Relaxed structures: AlGaAs2

A uniaxial stress strained AlGaAs2 along [100]. Positive strain is tensile. Indices refer to the conventional cell of the ordered crystal (P-4m2). On the cubic axes of the simpler crystal in which Al and Ga aren't told apart, [100] is of the type <110>. The atoms and the rest of the lattice relaxed, so that the only stress is the imposed one.

AlGaAs2 (P-4m2), -1% uniaxial strain along [100], relaxed in LDA (Quantum ESPRESSO):
{"group": "Pmm2", "cell": {"a": 3.932, "b": 3.972, "c": 5.634}, "sites": [["Al", "1a", 0, 0, 0.9992], ["As", "1b", 0, 0.5, 0.7506], ["As", "1c", 0.5, 0, 0.2509], ["Ga", "1d", 0.5, 0.5, 0.4993]]}

AlGaAs2 (P-4m2), -0.5% uniaxial strain along [100], relaxed in LDA (Quantum ESPRESSO):
{"group": "Pmm2", "cell": {"a": 3.951, "b": 3.972, "c": 5.621}, "sites": [["Al", "1a", 0, 0, 0.9996], ["As", "1b", 0, 0.5, 0.7503], ["As", "1c", 0.5, 0, 0.2505], ["Ga", "1d", 0.5, 0.5, 0.4996]]}

AlGaAs2 (P-4m2), +0.5% uniaxial strain along [100], relaxed in LDA (Quantum ESPRESSO):
{"group": "Pmm2", "cell": {"a": 3.971, "b": 3.991, "c": 5.594}, "sites": [["Al", "1a", 0, 0, 0.9996], ["As", "1b", 0, 0.5, 0.7504], ["As", "1c", 0.5, 0, 0.2504], ["Ga", "1d", 0.5, 0.5, 0.4996]]}

AlGaAs2 (P-4m2), +1% uniaxial strain along [100], relaxed in LDA (Quantum ESPRESSO):
{"group": "Pmm2", "cell": {"a": 3.971, "b": 4.011, "c": 5.581}, "sites": [["Al", "1a", 0, 0, 0.9992], ["As", "1b", 0, 0.5, 0.7508], ["As", "1c", 0.5, 0, 0.2507], ["Ga", "1d", 0.5, 0.5, 0.4993]]}

AlGaAs2 (P-4m2), +1% uniaxial strain along [100], other dimensions held, relaxed in LDA (Quantum ESPRESSO):
{"group": "Pmm2", "cell": {"a": 3.971, "b": 4.011, "c": 5.608}, "sites": [["Al", "1a", 0, 0, 0.9993], ["As", "1b", 0, 0.5, 0.7507], ["As", "1c", 0.5, 0, 0.2507], ["Ga", "1d", 0.5, 0.5, 0.4993]]}
